Relaxed structures from a DFT study of Sb on In's site in InP (F-43m)

They can include metastable forms and reference structures, such as a clean host or a free molecule. Learned potentials proposed many of the starting structures, and made any amorphous part.

A periodic cell (In26P27Sb, charge +2), relaxed in r2SCAN+rVV10:
54
Lattice="-8.8286 0 8.8286 0 8.8286 8.8286 -8.8286 8.8286 0" pbc="T T T"
In -2.974 2.979 0.052
In -5.864 5.863 0.06
In -2.96 0.054 2.963
In -5.877 2.939 2.95
In -0.049 2.973 2.97
In -8.767 5.862 2.967
In -2.946 5.874 2.951
In -5.859 8.772 2.972
P -4.414 4.405 4.416
P -7.357 7.357 4.438
P -10.289 10.293 4.432
In -5.865 0.056 5.866
In -2.948 2.943 5.88
In -8.78 2.972 5.859
In -11.766 5.906 5.889
In -5.878 5.876 5.883
In -0.057 5.866 5.863
In -8.828 8.83 5.907
In -2.974 8.779 5.856
In -5.9 11.771 5.898
P -7.365 4.429 7.363
P -10.3 7.358 7.358
P -4.432 7.36 7.36
P -13.224 10.293 7.367
P -7.357 10.298 7.359
P -10.296 13.219 7.361
Sb -8.825 0.011 8.825
In -5.863 2.97 8.775
In -8.828 5.912 8.828
In -2.963 5.867 8.774
In -11.753 8.829 8.832
In -5.904 8.831 8.828
In -8.828 11.756 8.828
P -10.291 4.43 10.294
P -13.22 7.356 10.303
P -7.357 7.359 10.3
P -16.193 10.283 10.295
P -10.298 10.298 10.298
P -4.427 10.291 10.292
P -13.24 13.247 10.308
P -7.357 13.215 10.301
P -10.275 16.197 10.283
In -5.889 5.904 11.765
In -8.83 8.831 11.751
In -11.761 11.769 11.755
P -10.299 7.362 13.224
P -13.246 10.32 13.241
P -7.366 10.293 13.227
P -10.313 13.249 13.237
P -16.173 13.252 13.247
P -13.242 16.188 13.243
P -10.295 10.287 16.197
P -13.248 13.253 16.172
P -16.202 16.193 16.206

A periodic cell (In26P27Sb), relaxed in r2SCAN+rVV10:
54
Lattice="-8.8286 0 8.8286 0 8.8286 8.8286 -8.8286 8.8286 0" pbc="T T T"
In -2.878 2.842 0.044
Sb -8.618 8.518 0.213
In -0.046 2.979 2.952
P -4.454 4.449 4.376
P -7.416 7.386 4.37
P -10.349 10.33 4.41
In -5.938 5.921 5.83
In -2.956 3.023 5.869
In -8.867 8.857 5.867
In -5.863 11.74 5.89
In -8.789 2.843 5.952
In -2.881 8.752 5.95
P -7.369 4.43 7.336
P -10.318 7.361 7.339
P -13.246 10.336 7.306
P -7.386 10.304 7.35
P -10.313 13.308 7.347
P -4.461 7.333 7.357
In -5.874 2.983 8.781
In -8.847 5.897 8.809
In -5.92 8.83 8.818
In -11.793 8.86 8.786
In -8.858 11.802 8.8
In -3.024 5.864 8.853
P -13.284 7.386 10.239
P -7.422 13.343 10.233
P -10.319 4.431 10.288
P -7.366 7.337 10.294
P -10.311 10.305 10.271
P -4.487 10.322 10.303
P -16.163 10.411 10.316
P -13.258 13.186 10.327
P -10.57 16.153 10.45
In -11.826 5.921 11.719
In -8.843 8.831 11.738
In -5.957 11.873 11.701
In -5.901 5.864 11.76
In -14.714 8.859 11.769
In -3.084 8.88 11.846
In -11.769 11.742 11.796
In -8.939 14.716 11.791
P -10.303 7.333 13.198
P -7.358 10.324 13.171
P -16.163 13.185 13.232
P -13.249 16.118 13.245
P -13.189 10.24 13.298
P -10.285 13.15 13.313
In -8.808 5.866 14.636
In -5.817 8.886 14.577
In -11.766 14.673 14.722
P -16.038 16.157 15.923
P -13.174 13.147 16.202
P -10.135 10.094 16.354
In -14.692 14.715 17.547

A periodic cell (In26P27Sb, charge -2), relaxed in r2SCAN+rVV10:
54
Lattice="-8.8286 0 8.8286 0 8.8286 8.8286 -8.8286 8.8286 0" pbc="T T T"
Sb -9.37 8.811 0.591
In -2.614 0.262 2.597
P -4.412 4.433 4.381
P -7.388 7.337 4.361
P -10.265 10.376 4.435
In -2.951 2.971 5.89
In -5.905 5.89 5.855
In -8.834 8.832 5.853
In -2.919 8.815 5.906
P -7.354 4.388 7.338
P -10.306 7.338 7.308
P -13.255 10.258 7.269
P -7.338 10.293 7.325
P -10.243 13.27 7.291
P -4.406 7.317 7.357
In -8.823 5.894 8.8
In -5.876 8.821 8.817
In -11.766 8.854 8.776
In -14.75 11.653 8.759
In -8.816 11.788 8.796
In -11.763 14.62 8.81
P -13.322 13.099 10.231
P -7.32 13.278 10.226
P -10.3 4.425 10.279
P -7.327 7.329 10.292
P -13.252 7.372 10.252
P -16.267 10.301 10.273
P -10.284 10.3 10.272
P -4.458 10.367 10.253
P -11.101 15.446 11.043
In -11.767 5.927 11.735
In -14.737 8.841 11.73
In -8.858 14.635 11.727
In -8.788 3.016 11.792
In -8.798 8.845 11.752
In -11.762 11.795 11.764
In -5.926 11.795 11.757
In -14.583 14.731 11.762
P -13.09 16.296 13.077
P -10.276 7.359 13.232
P -13.239 10.27 13.241
P -7.293 10.252 13.244
P -16.135 13.31 13.234
P -10.232 13.1 13.33
In -11.781 14.728 14.574
In -14.653 17.444 14.637
In -14.699 11.795 14.69
In -8.778 11.633 14.76
In -17.531 14.831 14.751
P -13.246 13.308 16.134
P -16.255 16.413 16.228
P -10.281 10.251 16.283
In -14.777 14.835 17.513
In -11.807 11.824 17.601

A periodic cell (In26P27Sb, charge -2, atomic moments summing to 0.9 μB), relaxed in r2SCAN+rVV10:
54
Lattice="-8.8286 0 8.8286 0 8.8286 8.8286 -8.8286 8.8286 0" pbc="T T T"
In -2.934 0.184 2.911
In -5.905 2.988 2.926
P -4.401 4.456 4.381
P -7.342 7.388 4.37
P -10.259 10.387 4.401
In -8.826 8.845 5.843
In -2.944 2.99 5.884
In -5.893 5.916 5.865
P -7.338 4.404 7.326
P -10.297 7.358 7.307
P -4.393 7.387 7.317
P -13.251 10.309 7.306
P -7.336 10.317 7.317
P -10.26 13.278 7.318
In -8.803 5.902 8.783
In -2.905 5.936 8.788
In -5.864 8.846 8.805
In -11.771 8.858 8.777
In -14.779 11.684 8.827
In -8.817 11.789 8.799
Sb -9.299 16.951 9.316
P -16.334 10.181 10.143
P -4.421 10.388 10.241
P -13.28 13.165 10.199
P -7.333 13.275 10.242
P -10.29 4.444 10.271
P -13.255 7.386 10.254
P -7.324 7.358 10.28
P -10.286 10.307 10.273
P -11.171 15.535 11.124
In -8.756 2.948 11.678
In -11.756 5.95 11.732
In -14.757 8.915 11.685
In -11.761 11.826 11.749
In -14.622 14.71 11.724
In -8.82 14.771 11.697
In -8.793 8.858 11.755
P -10.273 7.384 13.233
P -13.22 10.294 13.208
P -7.317 10.304 13.241
P -16.158 13.262 13.193
P -13.241 16.227 13.228
P -10.203 13.161 13.268
In -11.74 14.704 14.603
In -11.701 8.911 14.739
In -14.681 11.796 14.665
In -17.571 14.775 14.706
In -14.733 17.583 14.726
In -8.831 11.681 14.768
P -13.206 13.258 16.144
P -16.257 16.305 16.24
P -10.153 10.169 16.321
In -14.725 14.771 17.549
In -11.692 11.768 17.565

A periodic cell (In26P27Sb, charge -4), relaxed in r2SCAN+rVV10:
54
Lattice="-8.8286 0 8.8286 0 8.8286 8.8286 -8.8286 8.8286 0" pbc="T T T"
In -2.336 0.444 2.323
In -5.889 2.999 2.898
P -7.373 7.363 4.324
P -4.404 4.475 4.382
P -10.243 10.416 4.38
In -8.837 8.826 5.795
In -2.921 3.006 5.871
In -5.898 5.968 5.865
P -7.315 4.399 7.304
P -10.305 7.334 7.289
P -4.351 7.358 7.346
P -13.233 10.304 7.271
P -7.353 10.258 7.341
P -10.317 13.284 7.377
In -8.787 5.892 8.767
In -11.77 8.849 8.764
In -5.812 8.823 8.821
In -14.728 11.695 8.831
In -8.805 11.802 8.791
In -11.639 14.928 9.03
Sb -9.4 16.755 9.361
P -16.324 10.2 10.073
P -13.268 7.377 10.241
P -4.394 10.411 10.226
P -13.251 13.19 10.213
P -10.279 4.437 10.261
P -7.309 7.332 10.29
P -10.282 10.296 10.271
P -7.38 13.284 10.294
In -9.057 14.925 11.601
P -11.627 15.775 11.585
In -11.751 5.952 11.725
In -14.797 8.927 11.655
In -17.539 11.765 11.664
In -8.782 8.846 11.758
In -11.771 11.81 11.761
In -14.703 14.612 11.781
P -10.263 7.37 13.249
P -13.224 10.259 13.212
P -7.281 10.296 13.22
P -10.209 13.181 13.238
P -13.223 16.07 13.2
P -16.21 13.211 13.257
In -14.7 11.736 14.686
In -8.828 11.688 14.717
In -11.789 14.611 14.67
In -14.671 17.536 14.667
In -11.675 8.919 14.779
In -17.592 14.756 14.78
P -13.259 13.209 16.188
P -16.242 16.35 16.225
P -10.078 10.182 16.309
In -11.674 11.755 17.52
In -14.789 14.753 17.563

A periodic cell (In26P27Sb, charge -3, atomic moments summing to 0.5 μB), relaxed in r2SCAN+rVV10:
54
Lattice="-8.8286 0 8.8286 0 8.8286 8.8286 -8.8286 8.8286 0" pbc="T T T"
In -2.358 0.46 2.443
In -5.9 3.021 2.911
P -7.369 7.363 4.317
P -4.403 4.475 4.38
P -10.209 10.441 4.435
In -8.819 8.813 5.812
In -2.94 3.022 5.883
In -5.897 5.955 5.855
In -5.877 11.73 5.859
P -7.313 4.405 7.314
P -10.296 7.335 7.295
P -13.229 10.293 7.261
P -4.371 7.344 7.36
P -7.341 10.25 7.35
P -10.304 13.281 7.383
In -8.791 5.89 8.772
In -5.823 8.811 8.838
In -11.758 8.853 8.756
In -14.713 11.691 8.813
In -8.808 11.78 8.788
In -11.636 14.88 9.004
Sb -9.455 16.921 9.278
P -16.321 10.205 10.078
P -13.245 7.381 10.232
P -13.258 13.188 10.224
P -10.279 4.436 10.263
P -7.32 7.325 10.297
P -10.282 10.293 10.268
P -4.412 10.389 10.265
P -7.376 13.292 10.259
In -8.999 14.875 11.592
P -11.54 15.719 11.575
In -11.754 5.943 11.72
In -8.786 8.847 11.749
In -14.776 8.912 11.651
In -17.541 11.781 11.671
In -11.767 11.803 11.753
In -14.701 14.621 11.784
P -10.274 7.373 13.226
P -13.232 10.269 13.205
P -7.286 10.295 13.211
P -13.18 16.092 13.16
P -16.193 13.219 13.259
P -10.214 13.166 13.25
In -8.796 11.684 14.735
In -11.768 14.627 14.669
In -14.678 17.535 14.66
In -11.721 8.877 14.75
In -17.618 14.752 14.752
P -13.259 13.221 16.163
P -16.274 16.336 16.227
P -10.159 10.186 16.304
In -11.723 11.773 17.567
In -14.763 14.771 17.555

A periodic cell (In26P27Sb, charge -1, atomic moments summing to 0.5 μB), relaxed in r2SCAN+rVV10:
54
Lattice="-8.8286 0 8.8286 0 8.8286 8.8286 -8.8286 8.8286 0" pbc="T T T"
Sb -8.417 8.234 0.403
P -4.454 4.462 4.374
P -7.411 7.387 4.387
P -10.358 10.337 4.399
In -5.931 5.932 5.848
In -2.963 3.028 5.865
In -8.875 8.862 5.86
P -7.388 4.434 7.317
P -10.333 7.366 7.326
P -4.449 7.366 7.346
P -13.256 10.339 7.303
P -7.394 10.317 7.337
P -10.318 13.318 7.343
In -5.923 2.967 8.773
In -8.858 5.896 8.801
In -3.033 5.886 8.848
In -5.916 8.849 8.814
In -11.797 8.861 8.785
In -8.863 11.808 8.797
P -13.268 7.384 10.249
P -7.416 13.323 10.241
P -10.339 4.431 10.271
P -7.381 7.356 10.279
P -10.321 10.316 10.267
P -16.162 10.354 10.318
P -4.474 10.355 10.273
P -13.285 13.188 10.301
P -10.559 16.116 10.483
In -8.884 2.962 11.733
In -11.805 5.931 11.728
In -5.92 5.87 11.742
In -8.845 8.848 11.745
In -5.954 11.859 11.707
In -14.703 8.852 11.783
In -3.085 8.896 11.807
In -11.788 11.762 11.791
In -8.916 14.706 11.802
P -10.311 7.366 13.214
P -7.386 10.354 13.189
P -16.188 13.186 13.205
P -13.272 16.146 13.216
P -13.188 10.25 13.298
P -10.301 13.166 13.299
In -8.809 5.886 14.632
In -5.848 8.9 14.576
In -14.696 11.76 14.7
In -11.794 14.687 14.693
In -11.66 8.848 14.83
In -8.889 11.664 14.815
P -15.994 16.112 15.931
P -13.183 13.162 16.186
P -10.052 10.053 16.436
In -11.671 11.66 17.599
In -14.677 14.7 17.572

A periodic cell (In26P27Sb), relaxed in r2SCAN+rVV10:
54
Lattice="-8.8286 0 8.8286 0 8.8286 8.8286 -8.8286 8.8286 0" pbc="T T T"
In -2.91 2.893 0.038
In -0.045 2.958 2.937
In -5.942 3.06 2.896
In -3.083 0.074 3.042
P -4.434 4.467 4.394
P -7.409 7.377 4.39
P -10.342 10.341 4.432
In -5.79 0.074 5.763
In -8.794 2.888 5.928
In -2.935 3.046 5.891
In -5.92 5.928 5.859
In -2.916 8.794 5.922
In -8.858 8.861 5.877
In -5.883 11.76 5.882
P -7.366 4.432 7.347
P -10.312 7.366 7.347
P -13.221 10.346 7.32
P -4.451 7.361 7.368
P -7.386 10.32 7.359
P -10.299 13.34 7.367
In -5.89 2.957 8.788
In -8.836 5.908 8.819
In -11.777 8.863 8.802
In -5.914 8.855 8.831
In -8.85 11.822 8.813
In -3.026 5.884 8.873
Sb -8.736 17.385 8.936
P -10.311 4.436 10.29
P -13.268 7.383 10.253
P -7.364 7.36 10.301
P -10.303 10.322 10.282
P -4.476 10.343 10.316
P -16.207 10.351 10.28
P -13.28 13.192 10.319
P -7.412 13.354 10.255
P -10.579 16.164 10.491
In -11.798 5.932 11.738
In -5.903 5.879 11.764
In -14.737 8.839 11.755
In -8.831 8.857 11.753
In -11.782 11.756 11.788
In -8.937 14.728 11.799
P -10.295 7.365 13.215
P -7.343 10.34 13.193
P -16.181 13.197 13.215
P -13.248 16.128 13.248
P -13.232 10.257 13.265
P -10.3 13.171 13.299
In -8.793 5.892 14.646
In -11.767 14.69 14.725
P -16.005 16.175 15.928
P -13.2 13.175 16.192
P -10.2 10.184 16.296
In -14.695 14.732 17.563

A periodic cell (In63P64Sb), relaxed in r2SCAN+rVV10:
128
Lattice="-11.7714 0 11.7714 0 11.7714 11.7714 -11.7714 11.7714 0" pbc="T T T"
In -2.924 2.914 0.044
Sb -11.686 11.643 0.085
In -2.957 5.9 2.946
In -5.912 8.836 2.923
In -0.018 2.982 2.984
P -4.422 4.415 4.408
P -7.371 7.357 4.4
P -10.326 10.305 4.384
P -13.258 13.24 4.415
In -2.95 2.947 5.885
In -5.896 5.886 5.875
In -8.849 8.836 5.857
In -2.953 8.817 5.87
In -5.869 11.749 5.902
In -11.783 11.767 5.882
In -8.817 14.692 5.898
In -11.767 17.64 5.886
P -7.362 4.415 7.348
P -10.304 7.36 7.346
P -4.422 7.351 7.35
P -7.372 10.287 7.348
P -13.247 10.29 7.357
P -16.189 13.242 7.353
P -10.306 13.228 7.358
P -13.249 16.18 7.357
In -11.725 2.914 8.845
In -5.884 2.947 8.82
In -8.825 5.9 8.813
In -2.946 5.885 8.825
In -11.777 8.82 8.828
In -5.901 8.818 8.817
In -14.72 11.767 8.822
In -8.836 11.758 8.829
In -11.778 14.706 8.825
In -5.869 14.685 8.844
In -8.816 17.633 8.828
In -2.916 11.729 8.854
P -10.287 4.426 10.295
P -13.243 7.342 10.3
P -7.354 7.347 10.303
P -16.186 10.29 10.295
P -10.302 10.283 10.303
P -4.429 10.28 10.3
P -19.125 13.241 10.285
P -13.245 13.23 10.297
P -7.363 13.226 10.303
P -16.185 16.18 10.294
P -10.305 16.176 10.297
P -13.248 19.135 10.294
In -8.784 2.984 11.751
In -11.769 5.881 11.774
In -14.714 8.821 11.766
In -8.829 8.814 11.774
In -3.001 8.777 11.773
In -17.659 11.767 11.76
In -11.773 11.76 11.769
In -5.896 11.756 11.776
In -14.717 14.706 11.764
In -8.835 14.705 11.768
In -17.657 17.64 11.775
In -5.867 17.628 11.772
In -11.78 17.652 11.762
P -10.293 7.337 13.249
P -16.196 7.36 13.238
P -19.156 10.305 13.218
P -13.239 10.283 13.241
P -7.359 10.281 13.25
P -16.183 13.228 13.237
P -10.301 13.231 13.241
P -13.246 16.175 13.237
P -7.374 16.187 13.239
P -10.324 19.156 13.218
P -13.247 4.426 13.255
P -4.44 13.236 13.253
P -22.013 13.383 13.296
P -19.102 16.179 13.257
P -16.208 19.085 13.261
P -13.442 21.985 13.361
In -11.767 8.814 14.713
In -20.602 11.791 14.711
In -14.712 11.759 14.707
In -8.827 11.763 14.715
In -17.645 14.692 14.726
In -11.774 14.706 14.707
In -5.907 14.723 14.713
In -20.595 17.635 14.719
In -14.714 17.633 14.726
In -8.852 17.679 14.69
In -17.662 20.58 14.723
In -11.822 20.582 14.723
In -3.022 11.773 14.776
P -13.238 7.347 16.188
P -16.192 10.287 16.172
P -10.292 10.282 16.183
P -19.11 13.222 16.203
P -13.238 13.226 16.18
P -7.356 13.233 16.185
P -22.057 16.178 16.211
P -16.171 16.152 16.203
P -10.303 16.187 16.169
P -19.122 19.096 16.192
P -13.249 19.089 16.212
P -16.21 22.036 16.219
In -11.764 11.756 17.647
In -8.828 14.723 17.635
In -14.699 14.685 17.674
In -17.649 17.629 17.665
In -11.77 17.628 17.675
In -20.59 20.58 17.652
In -14.716 20.574 17.67
In -17.654 23.534 17.659
P -13.241 10.28 19.113
P -10.287 13.235 19.103
P -19.111 16.152 19.143
P -22.052 19.085 19.106
P -16.172 19.087 19.142
P -19.094 22.037 19.104
P -16.159 13.209 19.155
P -13.222 16.142 19.154
In -11.768 8.779 20.542
In -8.764 11.774 20.523
In -14.702 17.619 20.612
In -17.644 20.574 20.597
P -21.951 21.986 21.875
P -13.185 13.197 22.128
P -16.159 16.142 22.091
P -19.101 19.09 22.064
In -20.588 20.582 23.493

A periodic cell (In63P64Sb, charge +2), relaxed in r2SCAN+rVV10:
128
Lattice="-11.7714 0 11.7714 0 11.7714 11.7714 -11.7714 11.7714 0" pbc="T T T"
In -5.888 5.888 0.009
In -2.976 2.977 0.053
In -8.799 8.799 0.06
In -2.969 0.055 2.97
In -5.896 2.951 2.954
In -0.053 2.976 2.975
In -8.815 5.87 2.957
In -2.953 5.895 2.954
In -11.712 8.798 2.974
In -5.872 8.813 2.957
In -8.795 11.714 2.978
P -4.412 4.409 4.415
P -7.354 7.35 4.418
P -10.298 10.298 4.439
P -13.236 13.238 4.435
In -5.885 0.006 5.887
In -8.818 2.951 5.875
In -2.952 2.951 5.898
In -11.763 5.887 5.884
In -5.884 5.879 5.888
In -0.009 5.887 5.887
In -14.711 8.835 5.894
In -8.815 8.813 5.901
In -2.955 8.814 5.874
In -11.769 11.771 5.916
In -5.887 11.761 5.886
In -8.832 14.715 5.898
P -7.357 4.409 7.359
P -10.302 7.356 7.361
P -4.415 7.351 7.357
P -13.244 10.297 7.364
P -7.359 10.3 7.361
P -16.183 13.238 7.36
P -10.296 13.244 7.365
P -13.239 16.18 7.36
In -8.802 0.056 8.802
In -11.719 2.976 8.796
In -5.874 2.951 8.819
In -14.714 5.901 8.829
In -8.817 5.895 8.819
In -2.954 5.871 8.818
In -17.65 8.835 8.832
In -11.767 8.833 8.833
In -5.897 8.814 8.817
In -0.058 8.8 8.799
In -2.978 11.717 8.794
In -14.71 11.775 8.834
In -8.833 11.768 8.833
In -11.775 14.71 8.834
In -5.9 14.715 8.831
In -8.834 17.65 8.833
P -10.305 4.433 10.304
P -13.246 7.364 10.297
P -7.359 7.356 10.303
P -16.18 10.297 10.299
P -10.301 10.3 10.302
P -4.436 10.301 10.3
P -19.109 13.238 10.306
P -13.241 13.24 10.302
P -7.364 13.245 10.297
P -16.184 16.18 10.304
P -10.297 16.178 10.299
P -13.241 19.104 10.302
In -8.799 2.974 11.718
In -2.971 8.8 11.714
Sb -11.772 0.009 11.771
In -11.772 5.918 11.771
In -5.884 5.887 11.764
In -14.711 8.833 11.776
In -8.832 8.833 11.767
In -17.628 11.771 11.774
In -11.772 11.772 11.772
In -5.915 11.772 11.77
In -14.71 14.71 11.768
In -8.833 14.71 11.776
In -11.771 17.628 11.772
P -13.239 4.433 13.239
P -16.182 7.357 13.241
P -10.297 7.364 13.246
P -19.105 10.298 13.246
P -13.242 10.3 13.242
P -7.363 10.297 13.245
P -22.078 13.229 13.238
P -16.179 13.245 13.247
P -10.301 13.24 13.242
P -4.433 13.238 13.238
P -13.245 16.178 13.246
P -7.358 16.18 13.241
P -16.177 19.137 13.248
P -10.3 19.103 13.244
P -13.224 22.081 13.228
P -19.134 16.18 13.251
In -8.83 5.899 14.712
In -11.776 8.833 14.711
In -5.893 8.835 14.711
In -14.711 11.768 14.71
In -8.832 11.775 14.71
In -17.646 14.714 14.711
In -11.768 14.71 14.71
In -14.711 17.649 14.709
P -13.24 7.357 16.183
P -16.183 10.301 16.185
P -10.299 10.298 16.179
P -13.247 13.245 16.179
P -7.358 13.238 16.184
P -19.134 13.252 16.181
P -22.062 16.181 16.182
P -16.188 16.191 16.186
P -10.303 16.18 16.185
P -19.127 19.132 16.187
P -13.249 19.136 16.177
P -16.176 22.067 16.177
In -8.832 8.835 17.649
In -11.774 11.772 17.627
In -14.713 14.715 17.644
In -17.658 17.663 17.656
P -13.244 10.301 19.106
P -10.306 13.239 19.109
P -16.183 13.253 19.133
P -19.129 16.192 19.127
P -13.252 16.181 19.133
P -22.066 19.137 19.137
P -16.189 19.132 19.126
P -19.138 22.067 19.138
P -13.238 13.231 22.078
P -16.183 16.183 22.062
P -19.138 19.137 22.066
P -22.087 22.079 22.089

A periodic cell (In63P64Sb), relaxed in r2SCAN+rVV10:
128
Lattice="-11.7714 0 11.7714 0 11.7714 11.7714 -11.7714 11.7714 0" pbc="T T T"
In -2.95 2.938 0.014
Sb -11.747 11.734 0.027
In -2.945 5.879 2.941
In -5.889 8.821 2.934
In -8.805 11.763 2.964
In -11.772 14.736 2.975
P -4.42 4.408 4.41
P -7.364 7.353 4.406
P -10.307 10.294 4.408
P -13.247 13.236 4.413
In -2.95 2.935 5.883
In -5.892 5.882 5.877
In -8.836 8.821 5.88
In -2.947 8.816 5.875
In -11.775 11.764 5.885
In -5.88 11.756 5.89
In -8.823 14.701 5.891
In -11.774 17.644 5.885
P -7.36 4.408 7.351
P -10.301 7.348 7.354
P -4.419 7.351 7.351
P -13.243 10.29 7.356
P -7.364 10.289 7.355
P -16.189 13.233 7.353
P -10.303 13.234 7.357
P -13.25 16.175 7.353
In -11.756 2.938 8.82
In -5.887 2.936 8.82
In -8.829 5.879 8.825
In -2.95 5.875 8.82
In -11.772 8.818 8.828
In -5.895 8.816 8.824
In -2.953 11.737 8.817
In -14.718 11.761 8.824
In -8.832 11.76 8.828
In -11.777 14.705 8.825
In -5.876 14.694 8.835
In -8.823 17.637 8.829
In -11.774 20.554 8.791
P -10.296 4.407 10.302
P -13.24 7.345 10.302
P -7.358 7.344 10.3
P -16.185 10.29 10.299
P -10.3 10.287 10.301
P -4.422 10.282 10.302
P -19.128 13.236 10.294
P -13.245 13.23 10.297
P -7.359 13.23 10.301
P -16.189 16.176 10.293
P -10.304 16.173 10.299
P -13.25 19.116 10.291
In -11.767 5.878 11.775
In -14.713 8.818 11.77
In -8.827 8.816 11.773
In -17.657 11.764 11.766
In -11.773 11.76 11.769
In -5.891 11.758 11.773
In -20.567 14.737 11.769
In -14.717 14.705 11.765
In -8.832 14.702 11.771
In -17.658 17.644 11.768
In -11.777 17.648 11.765
In -5.88 17.638 11.773
In -14.751 20.553 11.769
In -8.808 20.567 11.763
P -13.239 4.406 13.245
P -16.187 7.348 13.24
P -10.294 7.344 13.247
P -19.134 10.294 13.235
P -13.241 10.287 13.242
P -7.355 10.284 13.247
P -16.186 13.234 13.239
P -10.299 13.227 13.243
P -4.42 13.23 13.246
P -13.244 16.173 13.238
P -7.362 16.175 13.242
P -10.306 19.122 13.236
P -21.98 13.337 13.333
P -19.107 16.188 13.252
P -16.2 19.095 13.253
P -13.346 21.971 13.323
In -11.769 8.816 14.715
In -14.714 11.761 14.709
In -8.827 11.757 14.715
In -17.651 14.701 14.72
In -11.772 14.703 14.71
In -5.893 14.705 14.715
In -20.594 17.644 14.719
In -14.713 17.637 14.719
In -8.835 17.65 14.707
In -17.657 20.581 14.719
In -11.779 20.566 14.735
In -14.75 23.535 14.748
P -13.242 7.344 16.184
P -16.187 10.289 16.177
P -10.295 10.283 16.188
P -19.112 13.232 16.201
P -13.241 13.23 16.183
P -7.356 13.229 16.186
P -22.062 16.188 16.206
P -16.177 16.165 16.194
P -10.3 16.176 16.18
P -19.121 19.109 16.192
P -13.245 19.101 16.201
P -16.2 22.048 16.206
In -8.826 14.706 17.649
In -11.769 11.758 17.651
In -14.707 14.694 17.666
In -17.649 17.637 17.665
In -11.769 17.638 17.663
In -20.595 20.581 17.657
In -14.714 20.581 17.665
In -17.657 23.529 17.657
P -13.241 10.283 19.119
P -16.185 13.222 19.128
P -10.296 13.231 19.121
P -19.119 16.165 19.136
P -13.236 16.172 19.129
P -22.061 19.096 19.115
P -16.177 19.106 19.137
P -19.108 22.048 19.114
In -14.705 17.635 20.608
In -17.649 20.582 20.601
In -20.566 23.536 20.563
P -13.295 13.274 22.017
P -21.993 21.975 21.968
P -16.185 16.172 22.078
P -19.114 19.102 22.069

A periodic cell (In63P64Sb, charge +1, atomic moments summing to 0.6 μB), relaxed in r2SCAN+rVV10:
128
Lattice="-11.7714 0 11.7714 0 11.7714 11.7714 -11.7714 11.7714 0" pbc="T T T"
In -2.961 2.96 0.038
In -5.881 5.878 0.008
In -8.795 8.799 0.013
In -5.897 2.955 2.949
In -8.832 5.895 2.94
In -2.952 5.899 2.949
In -5.886 8.83 2.943
In -2.99 0.029 2.987
In -0.036 2.967 2.967
In -11.759 8.799 2.977
In -8.811 11.744 2.961
P -4.419 4.422 4.415
P -7.362 7.365 4.41
P -10.31 10.305 4.419
P -13.248 13.244 4.426
In -5.887 0.008 5.885
In -8.823 2.955 5.876
In -2.952 2.955 5.892
In -11.764 5.879 5.891
In -5.889 5.897 5.883
In -0.009 5.88 5.881
In -14.715 8.822 5.896
In -8.83 8.831 5.886
In -2.947 8.828 5.88
In -11.776 11.774 5.9
In -5.885 11.76 5.887
In -8.829 14.707 5.888
P -7.357 4.422 7.353
P -10.302 7.362 7.355
P -4.415 7.363 7.357
P -13.247 10.297 7.36
P -7.363 10.3 7.359
P -16.185 13.246 7.358
P -10.302 13.245 7.361
P -13.248 16.188 7.362
In -8.784 0.029 8.781
In -11.733 2.96 8.811
In -5.88 2.955 8.82
In -14.71 5.877 8.833
In -8.823 5.899 8.82
In -2.945 5.894 8.827
In -17.648 8.822 8.828
In -11.772 8.83 8.83
In -5.892 8.828 8.825
In -0.019 8.797 8.79
In -2.957 11.736 8.815
In -14.714 11.775 8.829
In -8.833 11.771 8.831
In -11.776 14.715 8.831
In -5.884 14.706 8.831
In -8.827 17.644 8.827
P -10.298 4.43 10.299
P -13.246 7.357 10.297
P -7.358 7.36 10.301
P -16.184 10.298 10.296
P -10.302 10.299 10.3
P -4.426 10.301 10.307
P -19.117 13.244 10.295
P -13.243 13.242 10.3
P -7.362 13.245 10.3
P -16.181 16.188 10.296
P -10.302 16.183 10.3
P -13.239 19.133 10.305
In -8.805 2.967 11.735
In -11.772 5.9 11.771
In -5.891 5.88 11.764
In -14.713 8.83 11.771
In -8.833 8.83 11.77
In -2.982 8.797 11.754
In -17.644 11.774 11.767
In -11.773 11.771 11.771
In -5.902 11.773 11.774
In -14.713 14.714 11.767
In -8.833 14.714 11.773
In -11.774 17.649 11.77
Sb -11.765 23.505 11.779
P -13.245 4.43 13.245
P -16.188 7.362 13.242
P -10.298 7.356 13.245
P -19.123 10.305 13.233
P -13.243 10.299 13.241
P -7.361 10.297 13.245
P -16.182 13.245 13.241
P -10.302 13.242 13.242
P -4.43 13.244 13.247
P -19.127 16.18 13.244
P -13.244 16.183 13.241
P -7.365 16.188 13.245
P -10.309 19.134 13.234
P -22.051 13.277 13.264
P -16.197 19.112 13.252
P -13.319 22.022 13.312
In -8.832 5.881 14.712
In -11.773 8.83 14.711
In -5.896 8.822 14.714
In -14.712 11.771 14.71
In -8.831 11.774 14.712
In -17.655 14.707 14.714
In -11.77 14.714 14.71
In -14.716 17.644 14.717
P -13.242 7.36 16.185
P -16.184 10.3 16.18
P -10.298 10.296 16.182
P -19.128 13.238 16.187
P -13.244 13.245 16.181
P -7.36 13.244 16.183
P -22.07 16.18 16.188
P -16.185 16.173 16.189
P -10.298 16.188 16.178
P -19.128 19.114 16.186
P -13.252 19.113 16.197
P -16.199 22.056 16.199
In -8.829 8.822 17.647
In -11.77 11.773 17.64
In -14.712 14.706 17.659
In -17.656 17.645 17.659
P -13.237 10.302 19.118
P -16.182 13.234 19.132
P -10.297 13.243 19.113
P -19.126 16.173 19.13
P -13.24 16.176 19.131
P -22.062 19.112 19.118
P -16.183 19.113 19.131
P -19.115 22.056 19.115
P -22.003 22.023 21.996
P -13.252 13.259 22.062
P -16.184 16.176 22.075
P -19.118 19.113 22.063
